Relaxed structures: RbO

In RbO, every Rb atom was replaced by Na or Cs. Each began in the structure of RbO, and the atoms and the lattice relaxed within its symmetry.

RbO (Immm), relaxed in PBE (Quantum ESPRESSO):
{"group": "Immm", "cell": {"a": 4.264, "b": 6.064, "c": 7.192}, "sites": [["O", "4g", 0, 0.3739, 0], ["Rb", "4i", 0, 0, 0.2594]]}

RbO (Immm), relaxed in LDA (CP2K):
{"group": "Immm", "cell": {"a": 4.082, "b": 5.842, "c": 6.879}, "sites": [["O", "4g", 0, 0.3726, 0], ["Rb", "4i", 0, 0, 0.2546]]}

NaO (Immm), relaxed in PBE (Quantum ESPRESSO):
{"group": "Immm", "cell": {"a": 3.635, "b": 4.919, "c": 6.163}, "sites": [["Na", "4i", 0, 0, 0.2724], ["O", "4g", 0, 0.3431, 0]]}

CsO (Immm), relaxed in PBE (Quantum ESPRESSO):
{"group": "Immm", "cell": {"a": 4.371, "b": 6.576, "c": 7.633}, "sites": [["Cs", "4i", 0, 0, 0.2572], ["O", "4g", 0, 0.3846, 0]]}

CsO (Immm), relaxed in LDA (CP2K):
{"group": "Immm", "cell": {"a": 4.199, "b": 6.282, "c": 7.303}, "sites": [["Cs", "4i", 0, 0, 0.2524], ["O", "4g", 0, 0.3815, 0]]}

CsO (Immm), held on the lattice of RbO, relaxed in PBE (Quantum ESPRESSO):
{"group": "Immm", "cell": {"a": 4.263, "b": 6.064, "c": 7.193}, "sites": [["Cs", "4i", 0, 0, 0.2509], ["O", "4g", 0, 0.3764, 0]]}

CsO (Immm), held on the lattice of RbO, relaxed in r2SCAN (VASP):
{"group": "Immm", "cell": {"a": 4.185, "b": 5.995, "c": 7.074}, "sites": [["Cs", "4i", 0, 0, 0.2484], ["O", "4g", 0, 0.376, 0]]}
